Relaxed structures: TiCrIr6

One point defect at a time was put into TiCrIr6: Ti vacancy; Cr-on-Ti antisite; Cr vacancy. The perfect cell has 32 atoms. Its lattice was held, and the atoms relaxed.

TiCrIr6 (P4/mmm), spin-polarized, relaxed in r2SCAN:
{"group": "P4/mmm", "cell": {"a": 5.415, "c": 3.829}, "sites": [["Cr", "1c", 0.5, 0.5, 0], ["Ir", "2f", 0, 0.5, 0], ["Ir", "4k", 0.254, 0.254, 0.5], ["Ti", "1a", 0, 0, 0]]}

A neutral Ti vacancy in TiCrIr6 (P4/mmm), 32-atom cell, spin-polarized, relaxed in r2SCAN:
{"group": "I4/mmm", "cell": {"a": 7.657, "c": 15.315}, "sites": [["Cr", "4c", 0, 0.5, 0], ["Cr", "4d", 0, 0.5, 0.25], ["Ir", "8f", 0.25, 0.25, 0.25], ["Ir", "8h", 0.2459, 0.2459, 0], ["Ir", "16n", 0, 0.2524, 0.1239], ["Ir", "16n", 0, 0.2532, 0.3752], ["Ti", "2b", 0, 0, 0.5], ["Ti", "4e", 0, 0, 0.2492]]}

A neutral Ti vacancy in TiCrIr6 (P4/mmm), 32-atom cell, spin-polarized, relaxed in PBEsol:
{"group": "I4/mmm", "cell": {"a": 7.614, "c": 15.191}, "sites": [["Cr", "4c", 0, 0.5, 0], ["Cr", "4d", 0, 0.5, 0.25], ["Ir", "8f", 0.25, 0.25, 0.25], ["Ir", "8h", 0.2476, 0.2476, 0], ["Ir", "16n", 0, 0.2546, 0.3752], ["Ir", "16n", 0, 0.2547, 0.1244], ["Ti", "2b", 0, 0, 0.5], ["Ti", "4e", 0, 0, 0.249]]}

A neutral Cr-on-Ti antisite in TiCrIr6 (P4/mmm), 32-atom cell, spin-polarized, relaxed in r2SCAN:
{"group": "I4/mmm", "cell": {"a": 7.657, "c": 15.315}, "sites": [["Cr", "2a", 0, 0, 0], ["Cr", "4c", 0, 0.5, 0], ["Cr", "4d", 0, 0.5, 0.25], ["Ir", "8f", 0.25, 0.25, 0.25], ["Ir", "8h", 0.2478, 0.2478, 0], ["Ir", "16n", 0, 0.2518, 0.1243], ["Ir", "16n", 0, 0.2538, 0.3757], ["Ti", "2b", 0, 0, 0.5], ["Ti", "4e", 0, 0, 0.2508]]}

A neutral Cr-on-Ti antisite in TiCrIr6 (P4/mmm), 32-atom cell, spin-polarized, relaxed in PBEsol:
{"group": "I4/mmm", "cell": {"a": 7.614, "c": 15.191}, "sites": [["Cr", "2a", 0, 0, 0], ["Cr", "4c", 0, 0.5, 0], ["Cr", "4d", 0, 0.5, 0.25], ["Ir", "8f", 0.25, 0.25, 0.25], ["Ir", "8h", 0.2473, 0.2473, 0], ["Ir", "16n", 0, 0.2524, 0.1239], ["Ir", "16n", 0, 0.2556, 0.3756], ["Ti", "2b", 0, 0, 0.5], ["Ti", "4e", 0, 0, 0.2512]]}

A neutral Cr vacancy in TiCrIr6 (P4/mmm), 32-atom cell, spin-polarized, relaxed in r2SCAN:
{"group": "I4/mmm", "cell": {"a": 7.657, "c": 15.315}, "sites": [["Cr", "2a", 0, 0, 0], ["Cr", "4e", 0, 0, 0.2523], ["Ir", "8f", 0.25, 0.25, 0.25], ["Ir", "8h", 0.2493, 0.2493, 0], ["Ir", "16n", 0, 0.2446, 0.3752], ["Ir", "16n", 0, 0.2448, 0.1254], ["Ti", "4c", 0, 0.5, 0], ["Ti", "4d", 0, 0.5, 0.25]]}

A neutral Cr vacancy in TiCrIr6 (P4/mmm), 32-atom cell, spin-polarized, relaxed in PBEsol:
{"group": "I4/mmm", "cell": {"a": 7.614, "c": 15.191}, "sites": [["Cr", "2a", 0, 0, 0], ["Cr", "4e", 0, 0, 0.2541], ["Ir", "8f", 0.25, 0.25, 0.25], ["Ir", "8h", 0.248, 0.248, 0], ["Ir", "16n", 0, 0.2439, 0.1251], ["Ir", "16n", 0, 0.245, 0.3742], ["Ti", "4c", 0, 0.5, 0], ["Ti", "4d", 0, 0.5, 0.25]]}
